Relaxed structures: Rb2Mn3Se4

One point defect at a time was put into Rb2Mn3Se4: Mn vacancy (site 1 of 2); Mn interstitial; Rb interstitial. The perfect cell has 36 atoms. Its lattice was held, and the atoms relaxed.

A neutral Mn vacancy (site 1 of 2) in Rb2Mn3Se4 (Ibam), 36-atom cell, spin-polarized, not the ground state, relaxed in r2SCAN:
35
Lattice="3.1058 5.9299 7.1332 3.1058 -5.9299 7.1332 12.4234 0 0" pbc="T T T"
Se 1.401 -1.496 2.08
Se 4.796 1.507 2.086
Se 7.605 -1.613 2.164
Se 11.048 1.616 2.152
Mn 9.318 -2.951 3.567
Mn 3.106 -2.628 3.567
Mn 6.235 0.004 3.561
Mn 12.4 0.004 3.572
Mn 3.106 2.667 3.567
Mn 9.318 2.908 3.567
Se 11.03 -1.613 4.969
Se 13.839 1.507 5.047
Se 7.587 1.616 4.982
Se 4.811 -1.496 5.053
Se 10.746 4.207 5.143
Rb 10.894 -4.555 6.988
Rb 7.756 4.522 6.989
Rb 4.747 -4.456 7.114
Rb 7.886 -1.431 7.117
Rb 13.855 4.498 7.149
Rb 4.57 1.474 7.152
Rb 13.985 -1.408 7.277
Rb 10.847 1.375 7.278
Se 10.995 -1.723 9.123
Se 7.574 1.634 9.249
Se 13.871 1.647 9.173
Se 4.83 -1.597 9.274
Mn 9.316 -2.72 10.599
Mn 15.536 2.723 10.617
Mn 6.212 0.021 10.7
Mn 15.531 -2.72 10.801
Mn 9.31 2.723 10.783
Se 7.593 -1.597 12.126
Se 10.976 1.647 12.226
Se 17.272 1.634 12.151

A neutral Mn vacancy (site 1 of 2) in Rb2Mn3Se4 (Ibam), 36-atom cell, spin-polarized, not the ground state, relaxed in PBEsol:
35
Lattice="3.057 5.8594 6.9735 3.057 -5.8594 6.9735 12.2279 0 0" pbc="T T T"
Se 1.388 -1.469 2.02
Se 4.711 1.48 2.028
Se 7.487 -1.576 2.106
Se 10.874 1.582 2.092
Mn 9.171 -2.901 3.487
Mn 3.057 -2.612 3.487
Mn 6.128 0.005 3.482
Mn 12.214 0.005 3.491
Mn 3.057 2.653 3.487
Mn 9.171 2.855 3.487
Se 10.855 -1.576 4.867
Se 13.631 1.48 4.945
Se 7.468 1.582 4.882
Se 4.726 -1.469 4.953
Se 10.572 4.149 5.033
Rb 10.718 -4.496 6.821
Rb 7.631 4.464 6.826
Rb 4.673 -4.397 6.949
Rb 7.755 -1.425 6.966
Rb 4.498 1.463 6.998
Rb 13.644 4.434 6.982
Rb 13.768 -1.395 7.121
Rb 10.68 1.363 7.126
Se 10.827 -1.711 8.914
Se 7.46 1.614 9.034
Se 13.652 1.627 8.971
Se 4.748 -1.571 9.062
Mn 9.172 -2.713 10.359
Mn 15.291 2.716 10.377
Mn 6.114 0.024 10.46
Mn 9.165 2.716 10.544
Mn 15.284 -2.713 10.561
Se 7.48 -1.571 11.858
Se 10.804 1.627 11.95
Se 16.996 1.614 11.886

A neutral Mn interstitial in Rb2Mn3Se4 (Ibam), 36-atom cell, spin-polarized, not the ground state, relaxed in r2SCAN:
37
Lattice="3.1058 5.9299 7.1332 3.1058 -5.9299 7.1332 12.4234 0 0" pbc="T T T"
Se 7.621 -1.579 2.037
Se 11.008 1.566 2.041
Se 1.463 -1.467 2.151
Se 4.756 1.475 2.15
Mn 3.106 -2.87 3.567
Mn 9.318 -2.695 3.567
Mn 3.106 0.008 3.567
Mn 6.362 -0.002 3.565
Mn 12.273 -0.002 3.569
Mn 9.318 2.699 3.567
Mn 3.106 2.871 3.567
Se 4.749 -1.467 4.982
Se 13.879 1.475 4.983
Se 11.014 -1.579 5.097
Se 7.627 1.566 5.092
Rb 10.962 -4.507 7.117
Rb 4.709 -4.448 7.082
Rb 10.779 1.422 7.149
Rb 7.721 4.48 7.093
Rb 13.881 4.477 7.103
Rb 7.86 -1.453 7.163
Rb 14.02 -1.45 7.174
Rb 4.608 1.482 7.184
Se 4.818 -1.533 9.164
Se 7.622 1.528 9.19
Se 13.838 1.596 9.233
Se 10.992 -1.591 9.257
Mn 15.565 -2.744 10.632
Mn 6.212 -0.005 10.7
Mn 12.423 0.005 10.7
Mn 9.291 2.743 10.655
Mn 15.556 2.743 10.745
Mn 9.282 -2.744 10.767
Se 13.855 -1.591 12.143
Se 7.605 -1.533 12.236
Se 17.225 1.528 12.21
Se 11.008 1.596 12.167

A neutral Mn interstitial in Rb2Mn3Se4 (Ibam), 36-atom cell, spin-polarized, not the ground state, relaxed in PBEsol:
37
Lattice="3.057 5.8594 6.9735 3.057 -5.8594 6.9735 12.2279 0 0" pbc="T T T"
Se 7.511 -1.544 1.971
Se 10.826 1.531 1.977
Se 1.459 -1.448 2.085
Se 4.659 1.456 2.085
Mn 3.057 -2.865 3.487
Mn 9.171 -2.675 3.487
Mn 3.057 0.006 3.487
Mn 6.255 -0.002 3.484
Mn 12.087 -0.002 3.49
Mn 9.171 2.676 3.487
Mn 3.057 2.868 3.487
Se 4.655 -1.448 4.889
Se 13.683 1.456 4.889
Se 10.831 -1.544 5.003
Se 7.516 1.531 4.997
Rb 4.633 -4.391 6.921
Rb 7.603 4.419 6.927
Rb 13.668 4.421 6.943
Rb 10.78 -4.446 6.953
Rb 7.731 -1.439 7.004
Rb 13.796 -1.44 7.02
Rb 10.619 1.414 6.995
Rb 4.538 1.469 7.026
Se 4.727 -1.506 8.949
Se 10.808 -1.571 9.048
Se 7.52 1.502 8.976
Se 13.631 1.575 9.021
Mn 15.32 -2.749 10.388
Mn 9.147 2.748 10.411
Mn 9.136 -2.749 10.533
Mn 6.114 -0.004 10.46
Mn 12.228 0.004 10.46
Mn 15.309 2.748 10.509
Se 13.648 -1.571 11.873
Se 16.936 1.502 11.944
Se 10.825 1.575 11.899
Se 7.501 -1.506 11.972

A neutral Rb interstitial in Rb2Mn3Se4 (Ibam), 36-atom cell, spin-polarized, not the ground state, relaxed in r2SCAN:
37
Lattice="3.1058 5.9299 7.1332 3.1058 -5.9299 7.1332 12.4234 0 0" pbc="T T T"
Se 7.735 -1.642 1.978
Se 10.912 1.596 2.073
Se 4.752 1.522 2.286
Se 1.677 -1.356 2.576
Mn 6.41 -0.134 3.51
Mn 9.442 -2.671 3.565
Mn 9.222 2.712 3.626
Mn 3.349 -2.977 3.735
Mn 12.331 0.189 3.651
Se 5.305 -1.992 5.02
Se 13.444 2.046 4.98
Se 11.05 -1.483 5.121
Se 7.543 1.5 5.123
Rb 3.544 0.431 5.231
Se 4.47 4.326 5.227
Rb 10.725 1.46 7.067
Rb 10.947 -4.506 7.168
Rb 7.918 -1.508 7.229
Rb 7.76 4.559 7.154
Rb 13.874 4.584 7.177
Rb 4.752 -4.534 7.282
Rb 13.773 -1.55 7.27
Rb 4.872 1.918 7.757
Se 4.683 -1.341 9.008
Se 7.731 1.411 9.227
Se 13.997 1.648 9.241
Se 10.943 -1.553 9.301
Mn 15.355 -2.406 10.467
Mn 9.597 2.419 10.538
Mn 6.054 -2.806 10.598
Mn 12.488 0.041 10.62
Mn 6.224 -0.108 10.744
Mn 9.234 -2.735 10.834
Mn 15.636 2.814 10.867
Se 13.694 -1.529 12.18
Se 11.271 1.572 12.22
Se 17.286 1.523 12.277

A neutral Rb interstitial in Rb2Mn3Se4 (Ibam), 36-atom cell, spin-polarized, not the ground state, relaxed in PBEsol:
37
Lattice="3.057 5.8594 6.9735 3.057 -5.8594 6.9735 12.2279 0 0" pbc="T T T"
Se 7.639 -1.606 1.928
Se 10.735 1.589 2.03
Se 4.647 1.469 2.244
Se 1.669 -1.319 2.509
Mn 6.311 -0.144 3.449
Mn 9.303 -2.685 3.484
Mn 12.341 -3.04 3.642
Mn 3.31 -2.95 3.634
Mn 12.141 0.187 3.565
Mn 9.066 2.708 3.56
Se 5.261 -1.994 4.915
Se 13.238 2.048 4.863
Se 10.861 -1.451 5.009
Se 7.418 1.488 5.034
Rb 3.409 0.308 5.103
Rb 10.572 1.449 6.909
Rb 10.776 -4.447 7.011
Rb 7.651 4.493 7.003
Rb 13.67 4.533 7.048
Rb 4.666 -4.477 7.115
Rb 7.818 -1.494 7.063
Rb 13.504 -1.538 7.135
Rb 4.781 1.913 7.544
Se 4.66 -1.306 8.824
Se 7.62 1.393 8.99
Se 13.803 1.601 9.024
Se 10.745 -1.524 9.098
Mn 15.098 -2.364 10.21
Mn 9.476 2.395 10.265
Mn 5.963 -2.821 10.353
Mn 12.294 0.038 10.379
Mn 6.121 -0.005 10.512
Mn 9.08 -2.74 10.587
Se 13.491 -1.503 11.936
Se 7.42 -1.56 12.046
Se 11.09 1.535 11.972
Se 17.006 1.528 12.029
